Computed properties of Ti4Pt4Si3Ge (P-43m)

This crystal was modelled from TiPtGe (F-43m) by replacing 75% of the Ge by Si in an ordered pattern.

The DFT code relaxed the cell in PBEsol, with the DFT code's soft PAW datasets, plane waves to 420 eV, Gaussian smearing of 0.02 eV. A copy was also relaxed with the machine-learned potential MACE-MPA-0.

Computing times, on virtual CPUs of a shared Intel Xeon (Granite Rapids) server
Method | k-points | One run
PBEsol | 4×4×4 | 37 s on 1 CPU
MACE-MPA-0 | n/a | under 1 s on 1 CPU
One run is the wall time to compute the 12-atom cell from scratch, at fixed geometry with those k-points, plus any analysis of its bands, orbitals and charges, which differs between methods.

Spin-orbit coupling is left out of the properties listed below, though the crystal holds Pt.

The crystal is cubic (P-43m). Its primitive cell in POSCAR format:
Ti4Pt4Si3Ge
1.0
5.8604 0 0
0 -5.8604 0
0 0 -5.8604
Ti Si Ge Pt
4 3 1 4
Direct
0 0 0
0 0.5 0.5
0.5 0 0.5
0.5 0.5 0
0.5 0.5 0.5
0.5 0 0
0 0 0.5
0 0.5 0
0.7467 0.2467 0.2533
0.7467 0.7533 0.7467
0.2533 0.2467 0.7467
0.2533 0.7533 0.2533

Property | PBEsol | MACE-MPA-0
Band gap (eV) | 0.87 | n/a
Formation energy (eV/atom) | −0.964 | −0.930
Volume per atom (Å³) | 16.77 | 17.35
Bulk modulus (GPa) | 176 | 174
Harmonic-mean electron mass (m_e) | 0.539 | n/a
Harmonic-mean hole mass (m_e) | 0.72 | n/a
Shear modulus (GPa) | 71 | 61
Debye temperature from elasticity (K) | 361 | 336

In PBEsol the gap is direct in this ordered cell; the valence edge is mainly Ti d; the conduction edge is mainly Ti d.

At 0 K, PBEsol finds no imaginary vibration at the zone centre.